Relaxed structures: ZrTi2N3

Films of ZrTi2N3 were cut with (001) or (010) faces. Each has the bulk's composition, and bare surfaces. Indices refer to the conventional cell of the ordered crystal (Immm). On the cubic axes of the simpler crystal in which Ti and Zr aren't told apart, (001) is of the type {110} and (010) is of the type {100}. The in-plane lattice was held at the bulk's, and all atoms relaxed.

The (001) surface of ZrTi2N3 (Immm), 9.3 Å film, relaxed in PBE:
12
Lattice="3.0925 0 0 0 4.3905 0 0 0 20.8907" pbc="T T F"
N 0 2.195 6.582
Ti 0 0 6.787
N 1.546 0 8.108
Zr 1.546 2.195 8.061
Ti 0 0 9.652
N 0 2.195 9.758
N 1.546 0 11.133
Ti 1.546 2.195 11.238
Zr 0 0 12.83
N 0 2.195 12.783
Ti 1.546 2.195 14.103
N 1.546 0 14.309
